Relaxed structures: BN

In BN, every N atom was replaced by P, As or Sb. Each began in the structure of BN, and the atoms and the lattice relaxed within its symmetry.

BSb (P63/mmc), relaxed in rev-vdW-DF2 (VASP) (doubtful):
{"group": "P6_3/mmc", "cell": {"a": 3.737, "c": 7.692}, "sites": [["B", "2b", 0, 0, 0.25], ["Sb", "2d", "1/3", "2/3", 0.75]]}
